SrAgAuGe2 (I-4m2)

This crystal was built from SrAgCuGe2 (I-4m2) by replacing Cu by Au.

We optimised the atoms and lattice with plane-wave r2SCAN in our DFT code, keeping the symmetry. For comparison we relaxed it with PBEsol (our DFT code), the machine-learned potential PET-OMat-S and optPBE-vdW (VASP).

Computing times, on virtual CPUs of a shared Intel Xeon server
Method | k-points | One run
r2SCAN (our DFT code) | 9×9×9 | 3.3 min on 1 CPU
PBEsol (our DFT code) | 9×9×9 | 2.5 min on 1 CPU
optPBE-vdW (VASP) | 9×9×9 | not given
r2SCAN+SOC (our DFT code) | 9×9×9 | 5.5 min on 2 CPUs
HSE06 (our DFT code) | 7×7×7 | 1.8 min on 6 CPUs
PET-OMat-S | n/a | under 1 s on 1 CPU
One run is the wall time to compute the 5-atom cell from scratch, at fixed geometry with those k-points, plus any analysis of its bands, orbitals and charges, which differs between methods.

optPBE-vdW is a nonlocal van der Waals functional whose exchange was fitted to molecular dimers. The density of states is a broadened average over interpolated bands, and can be 20% or more from the value at the Fermi level itself.

Property | r2SCAN | PBEsol | PET-OMat-S | optPBE-vdW
Formation energy (eV/atom) | −0.448 | −0.467 | −0.434 | −0.429
Volume per atom (Å³) | 21.39 | 20.84 | 22.08 | 22.32
Bulk modulus (GPa) | n/a | 77 | 62 | n/a
Density of states at E_F (states/eV per atom) | 0.30 | 0.31 | n/a | 0.33
Shear modulus (GPa) | n/a | 34 | 27 | n/a
Debye temperature from elasticity (K) | n/a | 241 | 217 | n/a
Highest phonon at Γ (cm⁻¹) | 217 | 221 | 211 | n/a

It has no band gap in r2SCAN. It has none in HSE06 either.

At 0 K, r2SCAN finds no imaginary vibration at the zone centre.

The crystal is tetragonal, I-4m2 (No. 119), with a = 4.488 Å, c = 10.623 Å. Its sites are Au 2c (0, 1/2, 1/4); Ge 4e (0, 0, 0.3831); Sr 2a (0, 0, 0); Ag 2d (1/2, 0, 1/4).